Relaxed structures: LaScAl2O6

Hydrostatic pressure was applied to LaScAl2O6. The atoms and the lattice relaxed at each pressure.

LaScAl2O6 (P4/mmm), unstable to distortion according to a learned potential, relaxed in r2SCAN (VASP):
{"group": "P4/mmm", "cell": {"a": 3.702, "c": 7.393}, "sites": [["Al", "2g", 0, 0, 0.2412], ["La", "1d", 0.5, 0.5, 0.5], ["O", "1a", 0, 0, 0], ["O", "1b", 0, 0, 0.5], ["O", "4i", 0, 0.5, 0.2383], ["Sc", "1c", 0.5, 0.5, 0]]}

LaScAl2O6 (P4/mmm), unstable to distortion according to a learned potential, relaxed in PBEsol (Quantum ESPRESSO):
{"group": "P4/mmm", "cell": {"a": 3.699, "c": 7.383}, "sites": [["Al", "2g", 0, 0, 0.242], ["La", "1d", 0.5, 0.5, 0.5], ["O", "1a", 0, 0, 0], ["O", "1b", 0, 0, 0.5], ["O", "4i", 0, 0.5, 0.2387], ["Sc", "1c", 0.5, 0.5, 0]]}

LaScAl2O6 (P4/mmm), unstable to distortion according to a learned potential, relaxed in r2SCAN+rVV10 (VASP):
{"group": "P4/mmm", "cell": {"a": 3.693, "c": 7.375}, "sites": [["Al", "2g", 0, 0, 0.2412], ["La", "1d", 0.5, 0.5, 0.5], ["O", "1a", 0, 0, 0], ["O", "1b", 0, 0, 0.5], ["O", "4i", 0, 0.5, 0.2382], ["Sc", "1c", 0.5, 0.5, 0]]}

LaScAl2O6 (P4/mmm), at 3 GPa, relaxed in r2SCAN (VASP):
{"group": "P4/mmm", "cell": {"a": 3.685, "c": 7.359}, "sites": [["Al", "2g", 0, 0, 0.2414], ["La", "1d", 0.5, 0.5, 0.5], ["O", "1a", 0, 0, 0], ["O", "1b", 0, 0, 0.5], ["O", "4i", 0, 0.5, 0.2383], ["Sc", "1c", 0.5, 0.5, 0]]}

LaScAl2O6 (P4/mmm), at 3 GPa, relaxed in PBEsol (Quantum ESPRESSO):
{"group": "P4/mmm", "cell": {"a": 3.683, "c": 7.347}, "sites": [["Al", "2g", 0, 0, 0.2422], ["La", "1d", 0.5, 0.5, 0.5], ["O", "1a", 0, 0, 0], ["O", "1b", 0, 0, 0.5], ["O", "4i", 0, 0.5, 0.2386], ["Sc", "1c", 0.5, 0.5, 0]]}

LaScAl2O6 (P4/mmm), at 3 GPa, relaxed in r2SCAN+rVV10 (VASP):
{"group": "P4/mmm", "cell": {"a": 3.678, "c": 7.342}, "sites": [["Al", "2g", 0, 0, 0.2414], ["La", "1d", 0.5, 0.5, 0.5], ["O", "1a", 0, 0, 0], ["O", "1b", 0, 0, 0.5], ["O", "4i", 0, 0.5, 0.2382], ["Sc", "1c", 0.5, 0.5, 0]]}

LaScAl2O6 (P4/mmm), at 6 GPa, relaxed in r2SCAN (VASP):
{"group": "P4/mmm", "cell": {"a": 3.67, "c": 7.327}, "sites": [["Al", "2g", 0, 0, 0.2416], ["La", "1d", 0.5, 0.5, 0.5], ["O", "1a", 0, 0, 0], ["O", "1b", 0, 0, 0.5], ["O", "4i", 0, 0.5, 0.2382], ["Sc", "1c", 0.5, 0.5, 0]]}

LaScAl2O6 (P4/mmm), at 6 GPa, relaxed in PBEsol (Quantum ESPRESSO):
{"group": "P4/mmm", "cell": {"a": 3.667, "c": 7.314}, "sites": [["Al", "2g", 0, 0, 0.2423], ["La", "1d", 0.5, 0.5, 0.5], ["O", "1a", 0, 0, 0], ["O", "1b", 0, 0, 0.5], ["O", "4i", 0, 0.5, 0.2385], ["Sc", "1c", 0.5, 0.5, 0]]}

LaScAl2O6 (P4/mmm), at 6 GPa, relaxed in r2SCAN+rVV10 (VASP):
{"group": "P4/mmm", "cell": {"a": 3.662, "c": 7.308}, "sites": [["Al", "2g", 0, 0, 0.2416], ["La", "1d", 0.5, 0.5, 0.5], ["O", "1a", 0, 0, 0], ["O", "1b", 0, 0, 0.5], ["O", "4i", 0, 0.5, 0.2381], ["Sc", "1c", 0.5, 0.5, 0]]}

LaScAl2O6 (P4/mmm), at 9 GPa, relaxed in r2SCAN (VASP):
{"group": "P4/mmm", "cell": {"a": 3.656, "c": 7.296}, "sites": [["Al", "2g", 0, 0, 0.2418], ["La", "1d", 0.5, 0.5, 0.5], ["O", "1a", 0, 0, 0], ["O", "1b", 0, 0, 0.5], ["O", "4i", 0, 0.5, 0.2381], ["Sc", "1c", 0.5, 0.5, 0]]}

LaScAl2O6 (P4/mmm), at 9 GPa, relaxed in PBEsol (Quantum ESPRESSO):
{"group": "P4/mmm", "cell": {"a": 3.652, "c": 7.283}, "sites": [["Al", "2g", 0, 0, 0.2425], ["La", "1d", 0.5, 0.5, 0.5], ["O", "1a", 0, 0, 0], ["O", "1b", 0, 0, 0.5], ["O", "4i", 0, 0.5, 0.2384], ["Sc", "1c", 0.5, 0.5, 0]]}

LaScAl2O6 (P4/mmm), at 9 GPa, relaxed in r2SCAN+rVV10 (VASP):
{"group": "P4/mmm", "cell": {"a": 3.648, "c": 7.28}, "sites": [["Al", "2g", 0, 0, 0.2418], ["La", "1d", 0.5, 0.5, 0.5], ["O", "1a", 0, 0, 0], ["O", "1b", 0, 0, 0.5], ["O", "4i", 0, 0.5, 0.238], ["Sc", "1c", 0.5, 0.5, 0]]}
